In7Zn2 (P-31m)

In7Zn2 was modelled from In7Sn2 (P-31m) by replacing Sn by Pb, then replacing Pb by Zn.

How was it computed?
We optimised the atoms and lattice with plane-wave PBEsol in our DFT code, keeping the symmetry. For comparison we relaxed it with the hybrid HSE06 (our DFT code) and the machine-learned potential PET-OMat-S.

Computing times, on virtual CPUs of a shared AMD EPYC server
Method | k-points | One run
PBEsol (our DFT code) | 6×6×4 | 19 s on 1 CPU
r2SCAN (our DFT code) | 6×6×4 | 23 s on 1 CPU
MS-PBEl (VASP) | 6×6×4 | not given
HSE12s (our DFT code) | 6×6×4 | 38 s on 6 CPUs
HSE06 (our DFT code) | 6×6×4 | 39 s on 6 CPUs
PET-OMat-S | n/a | under 1 s on 1 CPU
One run is the wall time to compute the 9-atom cell from scratch, at fixed geometry with those k-points, plus any analysis of its bands, orbitals and charges, which differs between methods.

A machine-learned potential finds that this structure, once disturbed, distorts and gains at least 13 meV per atom. HSE06 tends to make a metal's bands too wide and its moments too large, so a GGA is often nearer to measurement. The density of states is a broadened average over interpolated bands, and can be 20% or more from the value at the Fermi level itself.

Where are the atoms?
data_In7Zn2
_symmetry_space_group_name_H-M 'P-31m'
_symmetry_Int_Tables_number 162
_cell_length_a 5.936
_cell_length_b 5.936
_cell_length_c 6.893
_cell_angle_alpha 90
_cell_angle_beta 90
_cell_angle_gamma 120
loop_
_atom_site_label
_atom_site_fract_x
_atom_site_fract_y
_atom_site_fract_z
In1 0 0 0
In2 0 0.3478 0.3185
Zn1 0.3333 0.6667 0

What does the calculation predict?
Property | Method and value
Formation energy (eV/atom) | PBEsol gives 0.071, HSE06 gives 0.054, PET-OMat-S gives 0.052
Volume per atom (Å³) | PBEsol gives 23.37, HSE06 gives 24.44, PET-OMat-S gives 25.44
Density of states at E_F (states/eV per atom) | PBEsol gives 0.35, HSE06 gives 0.31
Highest phonon at Γ (cm⁻¹) | PBEsol gives 136, HSE06 gives 130, PET-OMat-S gives 128

It has no band gap in PBEsol, and the states at the Fermi level are mainly In p and In s. It has none in HSE12s or HSE06 either. With 8×8×5 k-points in place of 6×6×4, PBEsol gives a density of states at E_F of 0.45 states/eV per atom.

What is known of its stability?
At 0 K, PBEsol finds it unstable, with imaginary vibration at the zone centre (down to 26i cm⁻¹). In PBEsol it is unstable against its elements.